Relaxed structures: SnCu

The amount of Pd in SnCu was varied, by putting it in place of one Sn atom in cells of 32, 16 and 8 atoms. In each cell the atoms and the lattice relaxed.

Pd substituting for Sn in SnCu (P63/mmc), 6.25% Pd, relaxed in r2SCAN (our DFT code):
{"group": "P-6m2", "cell": {"a": 8.224, "c": 10.014}, "sites": [["Cu", "2h", "1/3", "2/3", 0.1255], ["Cu", "2h", "1/3", "2/3", 0.373], ["Cu", "6n", 0.3322, 0.1661, 0.1232], ["Cu", "6n", 0.3328, 0.1664, 0.3747], ["Pd", "1a", 0, 0, 0], ["Sn", "1b", 0, 0, 0.5], ["Sn", "2i", "2/3", "1/3", 0.2506], ["Sn", "3j", 0.0001, 0.5, 0], ["Sn", "3k", 0.0009, 0.5005, 0.5], ["Sn", "6n", 0.1633, 0.3266, 0.2423]]}

Pd substituting for Sn in SnCu (P63/mmc), 6.25% Pd, relaxed in PBEsol (our DFT code):
{"group": "P-6m2", "cell": {"a": 8.179, "c": 9.953}, "sites": [["Cu", "2h", "1/3", "2/3", 0.1255], ["Cu", "2h", "1/3", "2/3", 0.3731], ["Cu", "6n", 0.3313, 0.1656, 0.123], ["Cu", "6n", 0.3333, 0.1667, 0.3747], ["Pd", "1a", 0, 0, 0], ["Sn", "1b", 0, 0, 0.5], ["Sn", "2i", "2/3", "1/3", 0.2493], ["Sn", "3j", 0.0001, 0.5, 0], ["Sn", "3k", 0.001, 0.5005, 0.5], ["Sn", "6n", 0.1633, 0.3265, 0.2425]]}

Pd substituting for Sn in SnCu (P63/mmc), 6.25% Pd, relaxed in r2SCAN+SOC (our DFT code):
{"group": "P-6m2", "cell": {"a": 8.22, "c": 10.017}, "sites": [["Cu", "2h", "1/3", "2/3", 0.1255], ["Cu", "2h", "1/3", "2/3", 0.373], ["Cu", "6n", 0.3322, 0.1661, 0.1232], ["Cu", "6n", 0.3329, 0.1664, 0.3748], ["Pd", "1a", 0, 0, 0], ["Sn", "1b", 0, 0, 0.5], ["Sn", "2i", "2/3", "1/3", 0.2505], ["Sn", "3j", 0.0001, 0.5, 0], ["Sn", "3k", 0.0009, 0.5004, 0.5], ["Sn", "6n", 0.1633, 0.3265, 0.2422]]}

Pd substituting for Sn in SnCu (P63/mmc), 6.25% Pd, relaxed in HSE06 (our DFT code):
{"group": "P-6m2", "cell": {"a": 8.262, "c": 10.105}, "sites": [["Cu", "2h", "1/3", "2/3", 0.1253], ["Cu", "2h", "1/3", "2/3", 0.3726], ["Cu", "6n", 0.3323, 0.1662, 0.3749], ["Cu", "6n", 0.3333, 0.1667, 0.1233], ["Pd", "1a", 0, 0, 0], ["Sn", "1b", 0, 0, 0.5], ["Sn", "2i", "2/3", "1/3", 0.2517], ["Sn", "3j", 0.5001, 0.0002, 0], ["Sn", "3k", 0.001, 0.5005, 0.5], ["Sn", "6n", 0.1631, 0.3262, 0.2415]]}

Pd substituting for Sn in SnCu (P63/mmc), 6.25% Pd, relaxed in HISS (our DFT code):
{"group": "P-6m2", "cell": {"a": 8.231, "c": 10.072}, "sites": [["Cu", "2h", "1/3", "2/3", 0.1252], ["Cu", "2h", "1/3", "2/3", 0.3725], ["Cu", "6n", 0.3316, 0.1658, 0.375], ["Cu", "6n", 0.3353, 0.1676, 0.1237], ["Pd", "1a", 0, 0, 0], ["Sn", "1b", 0, 0, 0.5], ["Sn", "2i", "2/3", "1/3", 0.2536], ["Sn", "3j", 0.5001, 0.0002, 0], ["Sn", "3k", 0.001, 0.5005, 0.5], ["Sn", "6n", 0.1629, 0.3259, 0.2408]]}

Pd substituting for Sn in SnCu (P63/mmc), 12.5% Pd, relaxed in r2SCAN (our DFT code):
{"group": "Fmm2", "cell": {"a": 8.269, "b": 9.979, "c": 14.038}, "sites": [["Cu", "8c", 0, 0.1247, 0.1222], ["Cu", "8c", 0, 0.1254, 0.6256], ["Cu", "16e", 0.248, 0.1236, 0.3758], ["Pd", "4a", 0, 0, 0.9534], ["Sn", "4a", 0, 0, 0.4583], ["Sn", "8b", 0.25, 0.25, 0.0412], ["Sn", "8c", 0, 0.2389, 0.7971], ["Sn", "8d", 0.2476, 0, 0.2065]]}

Pd substituting for Sn in SnCu (P63/mmc), 12.5% Pd, relaxed in PBEsol (our DFT code):
{"group": "Fmm2", "cell": {"a": 8.217, "b": 9.909, "c": 13.977}, "sites": [["Cu", "8c", 0, 0.1245, 0.1217], ["Cu", "8c", 0, 0.1255, 0.6258], ["Cu", "16e", 0.2492, 0.1235, 0.3759], ["Pd", "4a", 0, 0, 0.9541], ["Sn", "4a", 0, 0, 0.4584], ["Sn", "8b", 0.25, 0.25, 0.0409], ["Sn", "8c", 0, 0.2409, 0.7967], ["Sn", "8d", 0.2476, 0, 0.2068]]}

Pd substituting for Sn in SnCu (P63/mmc), 12.5% Pd, relaxed in r2SCAN+SOC (our DFT code):
{"group": "Fmm2", "cell": {"a": 8.266, "b": 9.977, "c": 14.038}, "sites": [["Cu", "8c", 0, 0.1247, 0.1222], ["Cu", "8c", 0, 0.1255, 0.6257], ["Cu", "16e", 0.2479, 0.1236, 0.3758], ["Pd", "4a", 0, 0, 0.9533], ["Sn", "4a", 0, 0, 0.4583], ["Sn", "8b", 0.25, 0.25, 0.0412], ["Sn", "8c", 0, 0.2388, 0.7971], ["Sn", "8d", 0.2475, 0, 0.2065]]}

Pd substituting for Sn in SnCu (P63/mmc), 12.5% Pd, relaxed in HSE06 (our DFT code):
{"group": "Fmm2", "cell": {"a": 8.473, "b": 10.05, "c": 13.892}, "sites": [["Cu", "8c", 0, 0.1251, 0.1212], ["Cu", "8c", 0, 0.1254, 0.6267], ["Cu", "16e", 0.2399, 0.1239, 0.3753], ["Pd", "4a", 0, 0, 0.9432], ["Sn", "4a", 0, 0, 0.4576], ["Sn", "8b", 0.25, 0.25, 0.0443], ["Sn", "8c", 0, 0.2261, 0.8041], ["Sn", "8d", 0.2457, 0, 0.2026]]}

Pd substituting for Sn in SnCu (P63/mmc), 12.5% Pd, relaxed in HISS (our DFT code):
{"group": "Fmm2", "cell": {"a": 8.47, "b": 10.021, "c": 13.813}, "sites": [["Cu", "8c", 0, 0.1253, 0.6265], ["Cu", "8c", 0, 0.1256, 0.1224], ["Cu", "16e", 0.2374, 0.1242, 0.3748], ["Pd", "4a", 0, 0, 0.942], ["Sn", "4a", 0, 0, 0.4573], ["Sn", "8b", 0.25, 0.25, 0.0449], ["Sn", "8c", 0, 0.222, 0.8055], ["Sn", "8d", 0.2461, 0, 0.2015]]}

Pd substituting for Sn in SnCu (P63/mmc), 25% Pd, relaxed in r2SCAN (our DFT code):
8
Lattice="4.094 0 0 -2.047 3.5455 0 0 0 9.7593" pbc="T T T"
Cu 0 0 0.044
Pd 0 2.364 1.22
Cu 0 0 2.396
Sn 2.047 1.182 3.414
Cu 0 0 4.851
Sn 0 2.364 6.1
Cu 0 0 7.348
Sn 2.047 1.182 8.785

Pd substituting for Sn in SnCu (P63/mmc), 25% Pd, relaxed in PBEsol (our DFT code):
8
Lattice="4.0716 0 0 -2.0358 3.5261 0 0 0 9.6902" pbc="T T T"
Cu 0 0 0.046
Pd 0 2.351 1.211
Cu 0 0 2.377
Sn 2.036 1.175 3.379
Cu 0 0 4.816
Sn 0 2.351 6.056
Cu 0 0 7.297
Sn 2.036 1.175 8.733

Pd substituting for Sn in SnCu (P63/mmc), 25% Pd, relaxed in LDA (GPAW):
8
Lattice="4.0174 0 0 -2.0087 3.4792 0 0 0 9.6185" pbc="T T T"
Cu 0 0 0.044
Pd 0 2.319 1.202
Cu 0 0 2.36
Sn 2.009 1.16 3.36
Cu 0 0 4.782
Sn 0 2.319 6.012
Cu 0 0 7.241
Sn 2.009 1.16 8.663

Pd substituting for Sn in SnCu (P63/mmc), 25% Pd, relaxed in r2SCAN+SOC (our DFT code):
8
Lattice="4.0925 0 0 -2.0463 3.5442 0 0 0 9.7612" pbc="T T T"
Cu 0 0 0.044
Pd 0 2.363 1.22
Cu 0 0 2.396
Sn 2.046 1.181 3.416
Cu 0 0 4.852
Sn 0 2.363 6.101
Cu 0 0 7.349
Sn 2.046 1.181 8.786

Pd substituting for Sn in SnCu (P63/mmc), 25% Pd, relaxed in HSE06 (our DFT code):
8
Lattice="4.1266 0 0 -2.0633 3.5738 0 0 0 9.8122" pbc="T T T"
Cu 0 0 0.04
Pd 0 2.383 1.227
Cu 0 0 2.413
Sn 2.063 1.191 3.417
Cu 0 0 4.881
Sn 0 2.383 6.133
Cu 0 0 7.384
Sn 2.063 1.191 8.848

Pd substituting for Sn in SnCu (P63/mmc), 25% Pd, relaxed in HISS (our DFT code):
8
Lattice="4.1155 0 0 -2.0578 3.5642 0 0 0 9.7905" pbc="T T T"
Cu 0 0 0.034
Pd 0 2.376 1.224
Cu 0 0 2.414
Sn 2.058 1.188 3.42
Cu 0 0 4.873
Sn 0 2.376 6.119
Cu 0 0 7.366
Sn 2.058 1.188 8.818
